Relaxed structures: CaMgZn2Al

Biaxial strain was applied to CaMgZn2Al in the (001) plane. Positive strain is tensile. The atoms and the rest of the lattice relaxed, so that the only stress is the imposed one.

CaMgZn2Al (I-4m2), relaxed in PBEsol (our DFT code):
{"group": "I-4m2", "cell": {"a": 4.246, "c": 11.226}, "sites": [["Al", "2d", 0, 0.5, 0.75], ["Ca", "2a", 0, 0, 0], ["Mg", "2c", 0, 0.5, 0.25], ["Zn", "4e", 0, 0, 0.3919]]}

CaMgZn2Al (I-4m2), relaxed in SOGGA (VASP):
{"group": "I-4m2", "cell": {"a": 4.237, "c": 11.227}, "sites": [["Al", "2d", 0, 0.5, 0.75], ["Ca", "2a", 0, 0, 0], ["Mg", "2c", 0, 0.5, 0.25], ["Zn", "4e", 0, 0, 0.3921]]}

CaMgZn2Al (I-4m2), relaxed in r2SCAN+D3(BJ)-ATM (our DFT code):
{"group": "I-4m2", "cell": {"a": 4.258, "c": 11.173}, "sites": [["Al", "2d", 0, 0.5, 0.75], ["Ca", "2a", 0, 0, 0], ["Mg", "2c", 0, 0.5, 0.25], ["Zn", "4e", 0, 0, 0.3911]]}

CaMgZn2Al (I-4m2), relaxed in HSE06 (our DFT code):
{"group": "I-4m2", "cell": {"a": 4.269, "c": 11.646}, "sites": [["Al", "2d", 0, 0.5, 0.75], ["Ca", "2a", 0, 0, 0], ["Mg", "2c", 0, 0.5, 0.25], ["Zn", "4e", 0, 0, 0.3927]]}

CaMgZn2Al (I-4m2), -1.5% biaxial strain in the (001) plane, relaxed in r2SCAN (our DFT code):
{"group": "I-4m2", "cell": {"a": 4.219, "c": 11.38}, "sites": [["Al", "2d", 0, 0.5, 0.75], ["Ca", "2a", 0, 0, 0], ["Mg", "2c", 0, 0.5, 0.25], ["Zn", "4e", 0, 0, 0.3923]]}

CaMgZn2Al (I-4m2), -1.5% biaxial strain in the (001) plane, relaxed in PBEsol (our DFT code):
{"group": "I-4m2", "cell": {"a": 4.182, "c": 11.426}, "sites": [["Al", "2d", 0, 0.5, 0.75], ["Ca", "2a", 0, 0, 0], ["Mg", "2c", 0, 0.5, 0.25], ["Zn", "4e", 0, 0, 0.3935]]}

CaMgZn2Al (I-4m2), -1.5% biaxial strain in the (001) plane, relaxed in SOGGA (VASP):
{"group": "I-4m2", "cell": {"a": 4.173, "c": 11.446}, "sites": [["Al", "2d", 0, 0.5, 0.75], ["Ca", "2a", 0, 0, 0], ["Mg", "2c", 0, 0.5, 0.25], ["Zn", "4e", 0, 0, 0.3938]]}

CaMgZn2Al (I-4m2), -1.5% biaxial strain in the (001) plane, relaxed in r2SCAN+D3(BJ)-ATM (our DFT code):
{"group": "I-4m2", "cell": {"a": 4.194, "c": 11.324}, "sites": [["Al", "2d", 0, 0.5, 0.75], ["Ca", "2a", 0, 0, 0], ["Mg", "2c", 0, 0.5, 0.25], ["Zn", "4e", 0, 0, 0.3924]]}

CaMgZn2Al (I-4m2), -1.5% biaxial strain in the (001) plane, relaxed in HSE06 (our DFT code):
{"group": "I-4m2", "cell": {"a": 4.205, "c": 11.827}, "sites": [["Al", "2d", 0, 0.5, 0.75], ["Ca", "2a", 0, 0, 0], ["Mg", "2c", 0, 0.5, 0.25], ["Zn", "4e", 0, 0, 0.3944]]}

CaMgZn2Al (I-4m2), -0.75% biaxial strain in the (001) plane, relaxed in r2SCAN (our DFT code):
{"group": "I-4m2", "cell": {"a": 4.251, "c": 11.303}, "sites": [["Al", "2d", 0, 0.5, 0.75], ["Ca", "2a", 0, 0, 0], ["Mg", "2c", 0, 0.5, 0.25], ["Zn", "4e", 0, 0, 0.3917]]}

CaMgZn2Al (I-4m2), -0.75% biaxial strain in the (001) plane, relaxed in PBEsol (our DFT code):
{"group": "I-4m2", "cell": {"a": 4.214, "c": 11.304}, "sites": [["Al", "2d", 0, 0.5, 0.75], ["Ca", "2a", 0, 0, 0], ["Mg", "2c", 0, 0.5, 0.25], ["Zn", "4e", 0, 0, 0.3925]]}

CaMgZn2Al (I-4m2), -0.75% biaxial strain in the (001) plane, relaxed in SOGGA (VASP):
{"group": "I-4m2", "cell": {"a": 4.205, "c": 11.309}, "sites": [["Al", "2d", 0, 0.5, 0.75], ["Ca", "2a", 0, 0, 0], ["Mg", "2c", 0, 0.5, 0.25], ["Zn", "4e", 0, 0, 0.3928]]}

CaMgZn2Al (I-4m2), -0.75% biaxial strain in the (001) plane, relaxed in r2SCAN+D3(BJ)-ATM (our DFT code):
{"group": "I-4m2", "cell": {"a": 4.226, "c": 11.245}, "sites": [["Al", "2d", 0, 0.5, 0.75], ["Ca", "2a", 0, 0, 0], ["Mg", "2c", 0, 0.5, 0.25], ["Zn", "4e", 0, 0, 0.3917]]}

CaMgZn2Al (I-4m2), -0.75% biaxial strain in the (001) plane, relaxed in HSE06 (our DFT code):
{"group": "I-4m2", "cell": {"a": 4.237, "c": 11.729}, "sites": [["Al", "2d", 0, 0.5, 0.75], ["Ca", "2a", 0, 0, 0], ["Mg", "2c", 0, 0.5, 0.25], ["Zn", "4e", 0, 0, 0.3935]]}

CaMgZn2Al (I-4m2), +0.75% biaxial strain in the (001) plane, relaxed in r2SCAN (our DFT code):
{"group": "I-4m2", "cell": {"a": 4.315, "c": 11.143}, "sites": [["Al", "2d", 0, 0.5, 0.75], ["Ca", "2a", 0, 0, 0], ["Mg", "2c", 0, 0.5, 0.25], ["Zn", "4e", 0, 0, 0.3903]]}

CaMgZn2Al (I-4m2), +0.75% biaxial strain in the (001) plane, relaxed in PBEsol (our DFT code):
{"group": "I-4m2", "cell": {"a": 4.278, "c": 11.148}, "sites": [["Al", "2d", 0, 0.5, 0.75], ["Ca", "2a", 0, 0, 0], ["Mg", "2c", 0, 0.5, 0.25], ["Zn", "4e", 0, 0, 0.3912]]}

CaMgZn2Al (I-4m2), +0.75% biaxial strain in the (001) plane, relaxed in SOGGA (VASP):
{"group": "I-4m2", "cell": {"a": 4.269, "c": 11.147}, "sites": [["Al", "2d", 0, 0.5, 0.75], ["Ca", "2a", 0, 0, 0], ["Mg", "2c", 0, 0.5, 0.25], ["Zn", "4e", 0, 0, 0.3914]]}

CaMgZn2Al (I-4m2), +0.75% biaxial strain in the (001) plane, relaxed in r2SCAN+D3(BJ)-ATM (our DFT code):
{"group": "I-4m2", "cell": {"a": 4.29, "c": 11.09}, "sites": [["Al", "2d", 0, 0.5, 0.75], ["Ca", "2a", 0, 0, 0], ["Mg", "2c", 0, 0.5, 0.25], ["Zn", "4e", 0, 0, 0.3904]]}

CaMgZn2Al (I-4m2), +0.75% biaxial strain in the (001) plane, relaxed in HSE06 (our DFT code):
{"group": "I-4m2", "cell": {"a": 4.301, "c": 11.549}, "sites": [["Al", "2d", 0, 0.5, 0.75], ["Ca", "2a", 0, 0, 0], ["Mg", "2c", 0, 0.5, 0.25], ["Zn", "4e", 0, 0, 0.3918]]}

CaMgZn2Al (I-4m2), +1.5% biaxial strain in the (001) plane, relaxed in r2SCAN (our DFT code):
{"group": "I-4m2", "cell": {"a": 4.347, "c": 11.067}, "sites": [["Al", "2d", 0, 0.5, 0.75], ["Ca", "2a", 0, 0, 0], ["Mg", "2c", 0, 0.5, 0.25], ["Zn", "4e", 0, 0, 0.3897]]}

CaMgZn2Al (I-4m2), +1.5% biaxial strain in the (001) plane, relaxed in PBEsol (our DFT code):
{"group": "I-4m2", "cell": {"a": 4.31, "c": 11.063}, "sites": [["Al", "2d", 0, 0.5, 0.75], ["Ca", "2a", 0, 0, 0], ["Mg", "2c", 0, 0.5, 0.25], ["Zn", "4e", 0, 0, 0.3904]]}

CaMgZn2Al (I-4m2), +1.5% biaxial strain in the (001) plane, relaxed in SOGGA (VASP):
{"group": "I-4m2", "cell": {"a": 4.301, "c": 11.061}, "sites": [["Al", "2d", 0, 0.5, 0.75], ["Ca", "2a", 0, 0, 0], ["Mg", "2c", 0, 0.5, 0.25], ["Zn", "4e", 0, 0, 0.3906]]}

CaMgZn2Al (I-4m2), +1.5% biaxial strain in the (001) plane, relaxed in r2SCAN+D3(BJ)-ATM (our DFT code):
{"group": "I-4m2", "cell": {"a": 4.322, "c": 11.012}, "sites": [["Al", "2d", 0, 0.5, 0.75], ["Ca", "2a", 0, 0, 0], ["Mg", "2c", 0, 0.5, 0.25], ["Zn", "4e", 0, 0, 0.3897]]}

CaMgZn2Al (I-4m2), +1.5% biaxial strain in the (001) plane, relaxed in HSE06 (our DFT code):
{"group": "I-4m2", "cell": {"a": 4.333, "c": 11.425}, "sites": [["Al", "2d", 0, 0.5, 0.75], ["Ca", "2a", 0, 0, 0], ["Mg", "2c", 0, 0.5, 0.25], ["Zn", "4e", 0, 0, 0.3908]]}

CaMgZn2Al (I-4m2), +1.5% biaxial strain in the (001) plane, other dimensions held, relaxed in r2SCAN (our DFT code):
{"group": "I-4m2", "cell": {"a": 4.347, "c": 11.227}, "sites": [["Al", "2d", 0, 0.5, 0.75], ["Ca", "2a", 0, 0, 0], ["Mg", "2c", 0, 0.5, 0.25], ["Zn", "4e", 0, 0, 0.3903]]}

CaMgZn2Al (I-4m2), +1.5% biaxial strain in the (001) plane, other dimensions held, relaxed in PBEsol (our DFT code):
{"group": "I-4m2", "cell": {"a": 4.31, "c": 11.226}, "sites": [["Al", "2d", 0, 0.5, 0.75], ["Ca", "2a", 0, 0, 0], ["Mg", "2c", 0, 0.5, 0.25], ["Zn", "4e", 0, 0, 0.3911]]}

CaMgZn2Al (I-4m2), +1.5% biaxial strain in the (001) plane, other dimensions held, relaxed in SOGGA (VASP):
{"group": "I-4m2", "cell": {"a": 4.301, "c": 11.227}, "sites": [["Al", "2d", 0, 0.5, 0.75], ["Ca", "2a", 0, 0, 0], ["Mg", "2c", 0, 0.5, 0.25], ["Zn", "4e", 0, 0, 0.3914]]}

CaMgZn2Al (I-4m2), +1.5% biaxial strain in the (001) plane, other dimensions held, relaxed in r2SCAN+D3(BJ)-ATM (our DFT code):
{"group": "I-4m2", "cell": {"a": 4.322, "c": 11.174}, "sites": [["Al", "2d", 0, 0.5, 0.75], ["Ca", "2a", 0, 0, 0], ["Mg", "2c", 0, 0.5, 0.25], ["Zn", "4e", 0, 0, 0.3904]]}

CaMgZn2Al (I-4m2), +1.5% biaxial strain in the (001) plane, other dimensions held, relaxed in HSE06 (our DFT code):
{"group": "I-4m2", "cell": {"a": 4.333, "c": 11.646}, "sites": [["Al", "2d", 0, 0.5, 0.75], ["Ca", "2a", 0, 0, 0], ["Mg", "2c", 0, 0.5, 0.25], ["Zn", "4e", 0, 0, 0.3918]]}
